Relaxed structures: Li3AlAs2Mo2O14

In Li3AlAs2Mo2O14, every Al atom was replaced by Sc, Ga or In. Each began in the structure of Li3AlAs2Mo2O14, and the atoms and the lattice relaxed within its symmetry.

Li3AlAs2Mo2O14 (P-1), relaxed in r2SCAN (VASP):
{"group": "P-1", "cell": {"a": 5.178, "b": 5.424, "c": 9.437, "alpha": 96.6, "beta": 101.64, "gamma": 106.38}, "sites": [["Al", "1d", 0.5, 0, 0], ["As", "2i", 0.1527, 0.2248, 0.1775], ["Li", "1g", 0, 0.5, 0.5], ["Li", "2i", 0.1903, 0.39, 0.8163], ["Mo", "2i", 0.4957, 0.8362, 0.3534], ["O", "2i", 0.1278, 0.8061, 0.9589], ["O", "2i", 0.1312, 0.9737, 0.2691], ["O", "2i", 0.1571, 0.5009, 0.2921], ["O", "2i", 0.2797, 0.3349, 0.5932], ["O", "2i", 0.3237, 0.8368, 0.5388], ["O", "2i", 0.4386, 0.2921, 0.1085], ["O", "2i", 0.4458, 0.1397, 0.8251]]}

Li3GaAs2Mo2O14 (P-1), relaxed in r2SCAN (VASP):
{"group": "P-1", "cell": {"a": 5.201, "b": 5.45, "c": 9.536, "alpha": 96.24, "beta": 101.89, "gamma": 106.73}, "sites": [["As", "2i", 0.1598, 0.2322, 0.1788], ["Ga", "1d", 0.5, 0, 0], ["Li", "1g", 0, 0.5, 0.5], ["Li", "2i", 0.1763, 0.376, 0.8204], ["Mo", "2i", 0.4994, 0.1628, 0.6432], ["O", "2i", 0.1131, 0.797, 0.9616], ["O", "2i", 0.1379, 0.9796, 0.2682], ["O", "2i", 0.1596, 0.5046, 0.2919], ["O", "2i", 0.2767, 0.3304, 0.5857], ["O", "2i", 0.3218, 0.836, 0.5369], ["O", "2i", 0.4363, 0.1417, 0.819], ["O", "2i", 0.4486, 0.3044, 0.1134]]}

Li3InAs2Mo2O14 (P-1), relaxed in r2SCAN (VASP):
{"group": "P-1", "cell": {"a": 5.289, "b": 5.494, "c": 9.866, "alpha": 95.73, "beta": 102.17, "gamma": 107.49}, "sites": [["As", "2i", 0.1747, 0.2418, 0.1884], ["In", "1d", 0.5, 0, 0], ["Li", "1g", 0, 0.5, 0.5], ["Li", "2i", 0.1615, 0.3662, 0.7908], ["Mo", "2i", 0.4935, 0.1624, 0.6363], ["O", "2i", 0.0821, 0.7848, 0.9526], ["O", "2i", 0.1467, 0.982, 0.2697], ["O", "2i", 0.1684, 0.5055, 0.3007], ["O", "2i", 0.269, 0.3214, 0.5774], ["O", "2i", 0.3229, 0.8345, 0.5351], ["O", "2i", 0.4314, 0.1477, 0.8056], ["O", "2i", 0.47, 0.3221, 0.1349]]}

Li3ScAs2Mo2O14 (P-1), held on the lattice of Li3AlAs2Mo2O14, relaxed in PBE (VASP):
{"group": "P-1", "cell": {"a": 5.258, "b": 5.483, "c": 9.589, "alpha": 96.99, "beta": 101.96, "gamma": 106.01}, "sites": [["As", "2i", 0.1672, 0.2345, 0.189], ["Li", "1g", 0, 0.5, 0.5], ["Li", "2i", 0.1707, 0.3773, 0.7996], ["Mo", "2i", 0.5, 0.8294, 0.3612], ["O", "2i", 0.0958, 0.7903, 0.9552], ["O", "2i", 0.1367, 0.974, 0.2721], ["O", "2i", 0.1579, 0.5063, 0.3041], ["O", "2i", 0.2732, 0.3322, 0.5785], ["O", "2i", 0.325, 0.8399, 0.5404], ["O", "2i", 0.4399, 0.1612, 0.8146], ["O", "2i", 0.4647, 0.3131, 0.1345], ["Sc", "1d", 0.5, 0, 0]]}
